Relaxed structures: Cs2TeI6

Biaxial strain was applied to Cs2TeI6 in the (001) plane. Positive strain is tensile. The atoms and the rest of the lattice relaxed, so that the only stress is the imposed one.

Cs2TeI6 (Fm-3m), relaxed in PBEsol (GPAW):
{"group": "Fm-3m", "cell": {"a": 11.608}, "sites": [["Cs", "8c", 0.25, 0.25, 0.25], ["I", "24e", 0, 0, 0.2526], ["Te", "4a", 0, 0, 0]]}

Cs2TeI6 (Fm-3m), +0.8% biaxial strain in the (001) plane, relaxed in PBEsol (GPAW):
{"group": "I4/mmm", "cell": {"a": 8.274, "c": 11.511}, "sites": [["Cs", "4d", 0, 0.5, 0.25], ["I", "4e", 0, 0, 0.2546], ["I", "8h", 0.2492, 0.2492, 0.5], ["Te", "2a", 0, 0, 0]]}

Cs2TeI6 (Fm-3m), +1.6% biaxial strain in the (001) plane, relaxed in PBEsol (GPAW):
{"group": "I4/mmm", "cell": {"a": 8.34, "c": 11.404}, "sites": [["Cs", "4d", 0, 0.5, 0.25], ["I", "4e", 0, 0, 0.2569], ["I", "8h", 0.2491, 0.2491, 0], ["Te", "2a", 0, 0, 0]]}

Cs2TeI6 (Fm-3m), +2.4% biaxial strain in the (001) plane, relaxed in PBEsol (GPAW):
{"group": "I4/mmm", "cell": {"a": 8.405, "c": 11.292}, "sites": [["Cs", "4d", 0, 0.5, 0.25], ["I", "4e", 0, 0, 0.2594], ["I", "8h", 0.2473, 0.2473, 0], ["Te", "2a", 0, 0, 0]]}

Cs2TeI6 (Fm-3m), +2.4% biaxial strain in the (001) plane, other dimensions held, relaxed in PBEsol (GPAW):
{"group": "I4/mmm", "cell": {"a": 8.405, "c": 11.608}, "sites": [["Cs", "4d", 0, 0.5, 0.25], ["I", "4e", 0, 0, 0.2531], ["I", "8h", 0.2476, 0.2476, 0], ["Te", "2a", 0, 0, 0]]}
